SnSiGe2C (Cm)

This crystal was built from SnSi3C (Cm; itself made from Si by substitution) by replacing 66.7% of the Si by Ge in an ordered pattern.

Structure relaxed by r2SCAN in the program VASP. Relaxed separately: the machine-learned potential PET-OMAD-S.

Computing times, on virtual CPUs of a shared Intel Xeon server
Method | k-points | One run
r2SCAN (VASP) | 9×9×9 | not given
r2SCAN (GPAW) | 9×9×9 | 19 min on 8 CPUs
r2SCAN-L (VASP) | 9×9×9 | not given
PET-OMAD-S | n/a | under 1 s on 1 CPU
One run is the wall time to compute the 10-atom cell from scratch, at fixed geometry with those k-points, plus any analysis of its bands, orbitals and charges, which differs between methods.

The formation energy's elemental references include diamond-cubic C. The density of states is a broadened average over interpolated bands, and can be 20% or more from the value at the Fermi level itself.

The crystal is monoclinic (Cm). Its primitive cell in extended XYZ format, in Å:
10
Lattice="0 -3.7596 0 -6.2286 1.8798 0.009 -1.6877 1.8798 -8.2562" pbc="T T T"
C -3.727 -1.88 -3.912
C -1.182 0 -2.56
Si -6.785 0 -5.748
Si -4.625 0 -1.069
Ge -3.157 0 -2.997
Ge -0.725 -1.88 -1.633
Ge -5.964 0 -7.962
Ge -2.893 -1.88 -5.722
Sn -5.953 1.88 -4.271
Sn -3.436 0 -7.43

At 0 K, PET-OMAD-S finds no imaginary vibration in a supercell of 40 atoms. In r2SCAN it is unstable against its elements.

Property | Method and value
Formation energy (eV/atom) | r2SCAN gives 0.481, PET-OMAD-S gives 0.445
Volume per atom (Å³) | r2SCAN gives 19.34, PET-OMAD-S gives 19.04
Bulk modulus (GPa) | PET-OMAD-S gives 88
Density of states within 0.4 eV of E_F (states/eV per atom) | r2SCAN gives 0.12

It has no band gap in r2SCAN.